Relaxed structures: V2Ir3Al

In V2Ir3Al, one Al atom in 4 was replaced by Ge, Cd or In. All runs used one cell of 24 atoms, in which the atoms and the lattice relaxed.

V2Ir3Al (P4/mmm), relaxed in BEEF-vdW (VASP):
{"group": "P4/mmm", "cell": {"a": 2.822, "c": 10.494}, "sites": [["Al", "1b", 0, 0, 0.5], ["Ir", "1c", 0.5, 0.5, 0], ["Ir", "2h", 0.5, 0.5, 0.3388], ["V", "2g", 0, 0, 0.1721]]}

V2Ir3Al (P4/mmm), relaxed in HSE12s (our DFT code):
{"group": "P4/mmm", "cell": {"a": 2.78, "c": 10.323}, "sites": [["Al", "1b", 0, 0, 0.5], ["Ir", "1c", 0.5, 0.5, 0], ["Ir", "2h", 0.5, 0.5, 0.3406], ["V", "2g", 0, 0, 0.1729]]}

Ge substituting for Al in V2Ir3Al (P4/mmm), 1 in 4, relaxed in r2SCAN (our DFT code):
{"group": "I4/mmm", "cell": {"a": 5.583, "c": 20.999}, "sites": [["Al", "2b", 0, 0, 0.5], ["Al", "4c", 0, 0.5, 0], ["Ge", "2a", 0, 0, 0], ["Ir", "8f", 0.25, 0.25, 0.25], ["Ir", "16m", 0.2495, 0.2495, 0.0804], ["V", "4e", 0, 0, 0.1654], ["V", "4e", 0, 0, 0.3361], ["V", "8g", 0, 0.5, 0.1643]]}

Ge substituting for Al in V2Ir3Al (P4/mmm), 1 in 4, relaxed in PBEsol (our DFT code):
{"group": "I4/mmm", "cell": {"a": 5.551, "c": 21.018}, "sites": [["Al", "2b", 0, 0, 0.5], ["Al", "4c", 0, 0.5, 0], ["Ge", "2a", 0, 0, 0], ["Ir", "8f", 0.25, 0.25, 0.25], ["Ir", "16m", 0.2495, 0.2495, 0.0815], ["V", "4e", 0, 0, 0.1657], ["V", "4e", 0, 0, 0.3357], ["V", "8g", 0, 0.5, 0.1646]]}

Ge substituting for Al in V2Ir3Al (P4/mmm), 1 in 4, relaxed in BEEF-vdW (VASP):
{"group": "I4/mmm", "cell": {"a": 5.627, "c": 21.202}, "sites": [["Al", "2b", 0, 0, 0.5], ["Al", "4c", 0, 0.5, 0], ["Ge", "2a", 0, 0, 0], ["Ir", "8f", 0.25, 0.25, 0.25], ["Ir", "16m", 0.2497, 0.2497, 0.0809], ["V", "4e", 0, 0, 0.1656], ["V", "4e", 0, 0, 0.3359], ["V", "8g", 0, 0.5, 0.1645]]}

Ge substituting for Al in V2Ir3Al (P4/mmm), 1 in 4, relaxed in r2SCAN+SOC (our DFT code):
{"group": "I4/mmm", "cell": {"a": 5.578, "c": 21.026}, "sites": [["Al", "2b", 0, 0, 0.5], ["Al", "4c", 0, 0.5, 0], ["Ge", "2a", 0, 0, 0], ["Ir", "8f", 0.25, 0.25, 0.25], ["Ir", "16m", 0.2495, 0.2495, 0.0804], ["V", "4e", 0, 0, 0.1655], ["V", "4e", 0, 0, 0.336], ["V", "8g", 0, 0.5, 0.1644]]}

Ge substituting for Al in V2Ir3Al (P4/mmm), 1 in 4, relaxed in HSE12s (our DFT code):
{"group": "I4/mmm", "cell": {"a": 5.539, "c": 20.881}, "sites": [["Al", "2b", 0, 0, 0.5], ["Al", "4c", 0, 0.5, 0], ["Ge", "2a", 0, 0, 0], ["Ir", "8f", 0.25, 0.25, 0.25], ["Ir", "16m", 0.2495, 0.2495, 0.0797], ["V", "4e", 0, 0, 0.165], ["V", "4e", 0, 0, 0.3362], ["V", "8g", 0, 0.5, 0.1641]]}

Ge substituting for Al in V2Ir3Al (P4/mmm), 1 in 4, relaxed in HSE06 (our DFT code):
{"group": "I4/mmm", "cell": {"a": 5.556, "c": 20.926}, "sites": [["Al", "2b", 0, 0, 0.5], ["Al", "4c", 0, 0.5, 0], ["Ge", "2a", 0, 0, 0], ["Ir", "8f", 0.25, 0.25, 0.25], ["Ir", "16m", 0.2495, 0.2495, 0.08], ["V", "4e", 0, 0, 0.1652], ["V", "4e", 0, 0, 0.3361], ["V", "8g", 0, 0.5, 0.1642]]}

Cd substituting for Al in V2Ir3Al (P4/mmm), 1 in 4, relaxed in r2SCAN (our DFT code):
{"group": "I4/mmm", "cell": {"a": 5.611, "c": 21.163}, "sites": [["Al", "2b", 0, 0, 0.5], ["Al", "4c", 0, 0.5, 0], ["Cd", "2a", 0, 0, 0], ["Ir", "8f", 0.25, 0.25, 0.25], ["Ir", "16m", 0.2463, 0.2463, 0.4144], ["V", "4e", 0, 0, 0.1651], ["V", "4e", 0, 0, 0.3345], ["V", "8g", 0, 0.5, 0.1658]]}

Cd substituting for Al in V2Ir3Al (P4/mmm), 1 in 4, relaxed in PBEsol (our DFT code):
{"group": "I4/mmm", "cell": {"a": 5.567, "c": 21.24}, "sites": [["Al", "2b", 0, 0, 0.5], ["Al", "4c", 0, 0.5, 0], ["Cd", "2a", 0, 0, 0], ["Ir", "8f", 0.25, 0.25, 0.25], ["Ir", "16m", 0.2467, 0.2467, 0.4137], ["V", "4e", 0, 0, 0.1655], ["V", "4e", 0, 0, 0.334], ["V", "8g", 0, 0.5, 0.1661]]}

Cd substituting for Al in V2Ir3Al (P4/mmm), 1 in 4, relaxed in BEEF-vdW (VASP):
{"group": "I4/mmm", "cell": {"a": 5.651, "c": 21.424}, "sites": [["Al", "2b", 0, 0, 0.5], ["Al", "4c", 0, 0.5, 0], ["Cd", "2a", 0, 0, 0], ["Ir", "8f", 0.25, 0.25, 0.25], ["Ir", "16m", 0.2459, 0.2459, 0.4139], ["V", "4e", 0, 0, 0.1653], ["V", "4e", 0, 0, 0.3339], ["V", "8g", 0, 0.5, 0.1661]]}

Cd substituting for Al in V2Ir3Al (P4/mmm), 1 in 4, relaxed in r2SCAN+SOC (our DFT code):
{"group": "I4/mmm", "cell": {"a": 5.602, "c": 21.217}, "sites": [["Al", "2b", 0, 0, 0.5], ["Al", "4c", 0, 0.5, 0], ["Cd", "2a", 0, 0, 0], ["Ir", "8f", 0.25, 0.25, 0.25], ["Ir", "16m", 0.2463, 0.2463, 0.4143], ["V", "4e", 0, 0, 0.1652], ["V", "4e", 0, 0, 0.3344], ["V", "8g", 0, 0.5, 0.1659]]}

Cd substituting for Al in V2Ir3Al (P4/mmm), 1 in 4, relaxed in HSE12s (our DFT code):
{"group": "I4/mmm", "cell": {"a": 5.573, "c": 21.01}, "sites": [["Al", "2b", 0, 0, 0.5], ["Al", "4c", 0, 0.5, 0], ["Cd", "2a", 0, 0, 0], ["Ir", "8f", 0.25, 0.25, 0.25], ["Ir", "16m", 0.2461, 0.2461, 0.4145], ["V", "4e", 0, 0, 0.1651], ["V", "4e", 0, 0, 0.3347], ["V", "8g", 0, 0.5, 0.1659]]}

Cd substituting for Al in V2Ir3Al (P4/mmm), 1 in 4, relaxed in HSE06 (our DFT code):
{"group": "I4/mmm", "cell": {"a": 5.585, "c": 21.086}, "sites": [["Al", "2b", 0, 0, 0.5], ["Al", "4c", 0, 0.5, 0], ["Cd", "2a", 0, 0, 0], ["Ir", "8f", 0.25, 0.25, 0.25], ["Ir", "16m", 0.2463, 0.2463, 0.4144], ["V", "4e", 0, 0, 0.1651], ["V", "4e", 0, 0, 0.3346], ["V", "8g", 0, 0.5, 0.1657]]}

In substituting for Al in V2Ir3Al (P4/mmm), 1 in 4, relaxed in r2SCAN (our DFT code):
{"group": "I4/mmm", "cell": {"a": 5.611, "c": 21.199}, "sites": [["Al", "2b", 0, 0, 0.5], ["Al", "4c", 0, 0.5, 0], ["In", "2a", 0, 0, 0], ["Ir", "8f", 0.25, 0.25, 0.25], ["Ir", "16m", 0.2463, 0.2463, 0.4151], ["V", "4e", 0, 0, 0.1653], ["V", "4e", 0, 0, 0.334], ["V", "8g", 0, 0.5, 0.1658]]}

In substituting for Al in V2Ir3Al (P4/mmm), 1 in 4, relaxed in PBEsol (our DFT code):
{"group": "I4/mmm", "cell": {"a": 5.573, "c": 21.246}, "sites": [["Al", "2b", 0, 0, 0.5], ["Al", "4c", 0, 0.5, 0], ["In", "2a", 0, 0, 0], ["Ir", "8f", 0.25, 0.25, 0.25], ["Ir", "16m", 0.2466, 0.2466, 0.4143], ["V", "4e", 0, 0, 0.1656], ["V", "4e", 0, 0, 0.3336], ["V", "8g", 0, 0.5, 0.1661]]}

In substituting for Al in V2Ir3Al (P4/mmm), 1 in 4, relaxed in BEEF-vdW (VASP):
{"group": "I4/mmm", "cell": {"a": 5.652, "c": 21.423}, "sites": [["Al", "2b", 0, 0, 0.5], ["Al", "4c", 0, 0.5, 0], ["In", "2a", 0, 0, 0], ["Ir", "8f", 0.25, 0.25, 0.25], ["Ir", "16m", 0.2461, 0.2461, 0.4148], ["V", "4e", 0, 0, 0.1654], ["V", "4e", 0, 0, 0.3337], ["V", "8g", 0, 0.5, 0.166]]}

In substituting for Al in V2Ir3Al (P4/mmm), 1 in 4, relaxed in r2SCAN+SOC (our DFT code):
{"group": "I4/mmm", "cell": {"a": 5.604, "c": 21.24}, "sites": [["Al", "2b", 0, 0, 0.5], ["Al", "4c", 0, 0.5, 0], ["In", "2a", 0, 0, 0], ["Ir", "8f", 0.25, 0.25, 0.25], ["Ir", "16m", 0.2463, 0.2463, 0.415], ["V", "4e", 0, 0, 0.1654], ["V", "4e", 0, 0, 0.3339], ["V", "8g", 0, 0.5, 0.1659]]}

In substituting for Al in V2Ir3Al (P4/mmm), 1 in 4, relaxed in HSE12s (our DFT code):
{"group": "I4/mmm", "cell": {"a": 5.567, "c": 21.074}, "sites": [["Al", "2b", 0, 0, 0.5], ["Al", "4c", 0, 0.5, 0], ["In", "2a", 0, 0, 0], ["Ir", "8f", 0.25, 0.25, 0.25], ["Ir", "16m", 0.2463, 0.2463, 0.4155], ["V", "4e", 0, 0, 0.1652], ["V", "4e", 0, 0, 0.3342], ["V", "8g", 0, 0.5, 0.1657]]}

In substituting for Al in V2Ir3Al (P4/mmm), 1 in 4, relaxed in HSE06 (our DFT code):
{"group": "I4/mmm", "cell": {"a": 5.582, "c": 21.128}, "sites": [["Al", "2b", 0, 0, 0.5], ["Al", "4c", 0, 0.5, 0], ["In", "2a", 0, 0, 0], ["Ir", "8f", 0.25, 0.25, 0.25], ["Ir", "16m", 0.2463, 0.2463, 0.4154], ["V", "4e", 0, 0, 0.1652], ["V", "4e", 0, 0, 0.3341], ["V", "8g", 0, 0.5, 0.1657]]}
